Relaxed structures: AgInSe2

In AgInSe2, one Ag atom in 8 was replaced by Na, Ta or Ir. All runs used one cell of 32 atoms, in which the atoms and the lattice relaxed.

AgInSe2 (I-42d), relaxed in PBEsol0:
{"group": "I-42d", "cell": {"a": 6.07, "c": 11.757}, "sites": [["Ag", "4a", 0, 0, 0], ["In", "4b", 0, 0, 0.5], ["Se", "8d", 0.2435, 0.75, 0.625]]}

Na substituting for Ag in AgInSe2 (I-42d), 1 in 8, relaxed in r2SCAN:
{"group": "I-4", "cell": {"a": 8.764, "c": 23.632}, "sites": [["Ag", "2a", 0, 0, 0], ["Ag", "2c", 0, 0.5, 0.25], ["Ag", "2d", 0, 0.5, 0.75], ["Ag", "8g", 0.2476, 0.7504, 0.8745], ["In", "4e", 0, 0, 0.2519], ["In", "4f", 0, 0.5, 0.0008], ["In", "8g", 0.2461, 0.7534, 0.126], ["Na", "2b", 0, 0, 0.5], ["Se", "8g", 0.002, 0.7558, 0.1889], ["Se", "8g", 0.0034, 0.254, 0.9379], ["Se", "8g", 0.005, 0.7522, 0.6869], ["Se", "8g", 0.0052, 0.2619, 0.4342]]}

Na substituting for Ag in AgInSe2 (I-42d), 1 in 8, relaxed in PBEsol:
{"group": "I-4", "cell": {"a": 8.645, "c": 23.655}, "sites": [["Ag", "2a", 0, 0, 0], ["Ag", "2c", 0, 0.5, 0.25], ["Ag", "2d", 0, 0.5, 0.75], ["Ag", "8g", 0.2466, 0.7499, 0.8743], ["In", "4e", 0, 0, 0.2523], ["In", "4f", 0, 0.5, 0.0009], ["In", "8g", 0.2451, 0.7541, 0.1262], ["Na", "2b", 0, 0, 0.5], ["Se", "8g", 0.0001, 0.7495, 0.938], ["Se", "8g", 0.0018, 0.261, 0.4332], ["Se", "8g", 0.0021, 0.7483, 0.6868], ["Se", "8g", 0.0021, 0.2472, 0.1892]]}

Na substituting for Ag in AgInSe2 (I-42d), 1 in 8, relaxed in r2SCAN+D3(BJ):
{"group": "I-4", "cell": {"a": 8.718, "c": 23.471}, "sites": [["Ag", "2a", 0, 0, 0], ["Ag", "2c", 0, 0.5, 0.25], ["Ag", "2d", 0, 0.5, 0.75], ["Ag", "8g", 0.248, 0.7502, 0.8746], ["In", "4e", 0, 0, 0.2519], ["In", "4f", 0, 0.5, 0.0007], ["In", "8g", 0.246, 0.7534, 0.126], ["Na", "2b", 0, 0, 0.5], ["Se", "8g", 0.0014, 0.7553, 0.1889], ["Se", "8g", 0.0028, 0.2535, 0.9379], ["Se", "8g", 0.0046, 0.7518, 0.6869], ["Se", "8g", 0.005, 0.261, 0.4344]]}

Na substituting for Ag in AgInSe2 (I-42d), 1 in 8, relaxed in PBEsol0:
{"group": "I-4", "cell": {"a": 8.645, "c": 23.45}, "sites": [["Ag", "2a", 0, 0, 0], ["Ag", "2c", 0, 0.5, 0.25], ["Ag", "2d", 0, 0.5, 0.75], ["Ag", "8g", 0.2474, 0.7501, 0.8745], ["In", "4e", 0, 0, 0.252], ["In", "4f", 0, 0.5, 0.0007], ["In", "8g", 0.2458, 0.7535, 0.1261], ["Na", "2b", 0, 0, 0.5], ["Se", "8g", 0.0015, 0.7557, 0.189], ["Se", "8g", 0.0032, 0.2538, 0.9379], ["Se", "8g", 0.0049, 0.7519, 0.6869], ["Se", "8g", 0.0049, 0.2623, 0.434]]}

Na substituting for Ag in AgInSe2 (I-42d), 1 in 8, relaxed in HSE06:
{"group": "I-4", "cell": {"a": 8.78, "c": 23.71}, "sites": [["Ag", "2a", 0, 0, 0], ["Ag", "2c", 0, 0.5, 0.25], ["Ag", "2d", 0, 0.5, 0.75], ["Ag", "8g", 0.2479, 0.7501, 0.8746], ["In", "4e", 0, 0, 0.2517], ["In", "4f", 0, 0.5, 0.0007], ["In", "8g", 0.2463, 0.753, 0.1259], ["Na", "2b", 0, 0, 0.5], ["Se", "8g", 0.0034, 0.757, 0.1888], ["Se", "8g", 0.0048, 0.2554, 0.9379], ["Se", "8g", 0.0063, 0.7538, 0.6869], ["Se", "8g", 0.0065, 0.2629, 0.4344]]}

Ta substituting for Ag in AgInSe2 (I-42d), 1 in 8, spin-polarized, relaxed in r2SCAN:
{"group": "I-4", "cell": {"a": 8.747, "c": 23.879}, "sites": [["Ag", "2a", 0, 0, 0], ["Ag", "2c", 0, 0.5, 0.25], ["Ag", "2d", 0, 0.5, 0.75], ["Ag", "8g", 0.2393, 0.7468, 0.8762], ["In", "4e", 0, 0, 0.2458], ["In", "4f", 0, 0.5, 0.0037], ["In", "8g", 0.2415, 0.7443, 0.6286], ["Se", "8g", 0.0014, 0.7485, 0.1853], ["Se", "8g", 0.0033, 0.224, 0.4371], ["Se", "8g", 0.0035, 0.2444, 0.6907], ["Se", "8g", 0.0096, 0.253, 0.9378], ["Ta", "2b", 0, 0, 0.5]]}

Ta substituting for Ag in AgInSe2 (I-42d), 1 in 8, spin-polarized, relaxed in PBEsol:
{"group": "I-4", "cell": {"a": 8.628, "c": 23.883}, "sites": [["Ag", "2a", 0, 0, 0], ["Ag", "2c", 0, 0.5, 0.25], ["Ag", "2d", 0, 0.5, 0.75], ["Ag", "8g", 0.2395, 0.7446, 0.8761], ["In", "4e", 0, 0, 0.2459], ["In", "4f", 0, 0.5, 0.0019], ["In", "8g", 0.2442, 0.7453, 0.6289], ["Se", "8g", 0.0014, 0.7754, 0.4378], ["Se", "8g", 0.0049, 0.255, 0.1855], ["Se", "8g", 0.0059, 0.2476, 0.6904], ["Se", "8g", 0.0068, 0.2484, 0.9376], ["Ta", "2b", 0, 0, 0.5]]}

Ta substituting for Ag in AgInSe2 (I-42d), 1 in 8, spin-polarized, relaxed in r2SCAN+D3(BJ):
{"group": "I-4", "cell": {"a": 8.699, "c": 23.695}, "sites": [["Ag", "2a", 0, 0, 0], ["Ag", "2c", 0, 0.5, 0.25], ["Ag", "2d", 0, 0.5, 0.75], ["Ag", "8g", 0.2389, 0.7472, 0.8769], ["In", "4e", 0, 0, 0.2456], ["In", "4f", 0, 0.5, 0.0046], ["In", "8g", 0.2411, 0.7441, 0.6289], ["Se", "8g", 0.0006, 0.748, 0.1851], ["Se", "8g", 0.0029, 0.2246, 0.4367], ["Se", "8g", 0.005, 0.2447, 0.6907], ["Se", "8g", 0.0102, 0.2536, 0.9383], ["Ta", "2b", 0, 0, 0.5]]}

Ta substituting for Ag in AgInSe2 (I-42d), 1 in 8, spin-polarized, relaxed in HSE06:
{"group": "I-4", "cell": {"a": 8.764, "c": 24.001}, "sites": [["Ag", "2a", 0, 0, 0], ["Ag", "2c", 0, 0.5, 0.25], ["Ag", "2d", 0, 0.5, 0.75], ["Ag", "8g", 0.2367, 0.7466, 0.8746], ["In", "4e", 0, 0, 0.2455], ["In", "4f", 0, 0.5, 0.0041], ["In", "8g", 0.24, 0.744, 0.6281], ["Se", "8g", 0.0011, 0.2431, 0.6912], ["Se", "8g", 0.0029, 0.2205, 0.4359], ["Se", "8g", 0.0051, 0.7495, 0.1854], ["Se", "8g", 0.0107, 0.2534, 0.9372], ["Ta", "2b", 0, 0, 0.5]]}

Ir substituting for Ag in AgInSe2 (I-42d), 1 in 8, spin-polarized, relaxed in r2SCAN:
{"group": "I-4", "cell": {"a": 8.656, "c": 23.777}, "sites": [["Ag", "2a", 0, 0, 0], ["Ag", "2c", 0, 0.5, 0.25], ["Ag", "2d", 0, 0.5, 0.75], ["Ag", "8g", 0.2477, 0.751, 0.3766], ["In", "4e", 0, 0, 0.2472], ["In", "4f", 0, 0.5, 0.0008], ["In", "8g", 0.2448, 0.7539, 0.6244], ["Ir", "2b", 0, 0, 0.5], ["Se", "8g", 0.0001, 0.2328, 0.4429], ["Se", "8g", 0.0002, 0.7552, 0.6885], ["Se", "8g", 0.0032, 0.7495, 0.1854], ["Se", "8g", 0.005, 0.2537, 0.9374]]}

Ir substituting for Ag in AgInSe2 (I-42d), 1 in 8, spin-polarized, relaxed in PBEsol:
{"group": "I-4", "cell": {"a": 8.53, "c": 23.846}, "sites": [["Ag", "2a", 0, 0, 0], ["Ag", "2c", 0, 0.5, 0.25], ["Ag", "2d", 0, 0.5, 0.75], ["Ag", "8g", 0.2489, 0.2497, 0.6235], ["In", "4e", 0, 0, 0.2476], ["In", "4f", 0, 0.5, 0.001], ["In", "8g", 0.2452, 0.2458, 0.3753], ["Ir", "2b", 0, 0, 0.5], ["Se", "8g", 0.001, 0.2536, 0.1857], ["Se", "8g", 0.0029, 0.2504, 0.9375], ["Se", "8g", 0.003, 0.2484, 0.6883], ["Se", "8g", 0.0051, 0.7703, 0.4423]]}

Ir substituting for Ag in AgInSe2 (I-42d), 1 in 8, spin-polarized, relaxed in r2SCAN+D3(BJ):
{"group": "I-4", "cell": {"a": 8.611, "c": 23.621}, "sites": [["Ag", "2a", 0, 0, 0], ["Ag", "2c", 0, 0.5, 0.25], ["Ag", "2d", 0, 0.5, 0.75], ["Ag", "8g", 0.2479, 0.7508, 0.3766], ["In", "4e", 0, 0, 0.2472], ["In", "4f", 0, 0.5, 0.0011], ["In", "8g", 0.245, 0.754, 0.6244], ["Ir", "2b", 0, 0, 0.5], ["Se", "8g", 0.0001, 0.2451, 0.6884], ["Se", "8g", 0.0002, 0.7667, 0.4427], ["Se", "8g", 0.0029, 0.7492, 0.1854], ["Se", "8g", 0.0048, 0.2535, 0.9374]]}
